Relaxed structures: InVC2

Films of InVC2 with (10-10) faces were cut to different thicknesses. Each has the bulk's composition, and bare surfaces. Indices refer to the conventional cell of the ordered crystal (P63mc). The in-plane lattice was held at the bulk's, and all atoms relaxed.

The (10-10) surface of InVC2 (P63mc), 5.9 Å film, relaxed in PBEsol (Quantum ESPRESSO):
16
Lattice="3.4134 0 0 0 10.7805 0 0 0 17.9321" pbc="T T F"
C 0 2.976 6.624
In 0 0.771 6.764
V 1.707 3.636 7.277
C 1.707 5.537 7.267
C 1.707 10.205 7.29
V 1.707 8.431 7.902
In 0 5.88 8.491
C 0 8.359 8.76
C 1.707 2.969 9.172
In 1.707 0.489 9.441
V 0 3.041 10.03
C 0 4.815 10.642
C 0 0.147 10.665
V 0 9.026 10.655
In 1.707 6.161 11.168
C 1.707 8.366 11.308

The (10-10) surface of InVC2 (P63mc), 8.9 Å film, relaxed in PBEsol (Quantum ESPRESSO):
24
Lattice="3.4134 0 0 0 10.7805 0 0 0 20.8913" pbc="T T F"
In 0 0.759 6.747
C 0 2.929 6.729
C 1.707 5.415 7.195
C 1.707 10.226 7.307
V 1.707 3.565 7.397
V 1.707 8.451 7.816
In 0 5.96 8.344
C 0 8.304 8.702
In 1.707 0.67 9.433
C 1.707 2.968 9.402
V 0 3.427 10.259
C 0 5.238 10.418
C 0 10.628 10.473
V 0 8.818 10.633
In 1.707 6.061 11.459
C 1.707 8.358 11.489
C 0 2.914 12.189
In 0 0.57 12.547
V 1.707 3.061 13.075
V 1.707 8.955 13.495
C 1.707 4.836 13.584
C 1.707 0.025 13.696
In 0 6.149 14.145
C 0 8.319 14.162

The (10-10) surface of InVC2 (P63mc), 11.8 Å film, relaxed in PBEsol (Quantum ESPRESSO):
32
Lattice="3.4134 0 0 0 10.7805 0 0 0 23.8505" pbc="T T F"
In 0 0.681 6.72
C 0 2.837 6.794
C 1.707 5.341 7.187
C 1.707 10.169 7.267
V 1.707 3.492 7.441
V 1.707 8.409 7.798
In 0 5.904 8.329
C 0 8.262 8.687
In 1.707 0.723 9.39
C 1.707 3.012 9.475
V 0 3.477 10.378
C 0 5.284 10.415
C 0 10.63 10.41
V 0 8.823 10.583
In 1.707 6.137 11.439
C 1.707 8.41 11.501
C 0 3.02 12.35
In 0 0.747 12.412
V 1.707 3.432 13.267
C 1.707 5.24 13.441
C 1.707 10.674 13.436
V 1.707 8.867 13.472
C 0 8.402 14.376
In 0 6.113 14.461
C 1.707 2.872 15.164
In 1.707 0.514 15.522
V 0 3.018 16.053
V 0 8.882 16.409
C 0 4.779 16.584
C 0 10.731 16.663
In 1.707 6.071 17.13
C 1.707 8.227 17.057

The (10-10) surface of InVC2 (P63mc), 14.8 Å film, relaxed in PBEsol (Quantum ESPRESSO):
40
Lattice="3.4134 0 0 0 10.7805 0 0 0 26.8098" pbc="T T F"
In 0 0.632 6.71
C 0 2.781 6.82
C 1.707 5.279 7.188
C 1.707 10.126 7.25
V 1.707 3.435 7.467
V 1.707 8.376 7.797
In 0 5.866 8.313
C 0 8.23 8.687
In 1.707 0.713 9.376
C 1.707 2.994 9.507
V 0 3.46 10.419
C 0 5.267 10.402
C 0 10.616 10.394
V 0 8.811 10.575
In 1.707 6.125 11.406
C 1.707 8.407 11.503
In 0 0.777 12.379
C 0 3.044 12.405
V 1.707 3.485 13.354
C 1.707 5.285 13.409
C 1.707 10.675 13.401
V 1.707 8.875 13.456
In 0 6.167 14.431
C 0 8.434 14.405
C 1.707 3.017 15.307
In 1.707 0.735 15.403
V 0 3.421 16.235
C 0 5.226 16.416
V 0 8.85 16.39
C 0 10.657 16.408
C 1.707 8.384 17.303
In 1.707 6.103 17.434
C 0 2.84 18.123
In 0 0.476 18.497
V 1.707 2.985 19.012
V 1.707 8.826 19.343
C 1.707 4.736 19.56
C 1.707 10.669 19.621
C 0 8.171 19.99
In 0 6.023 20.1
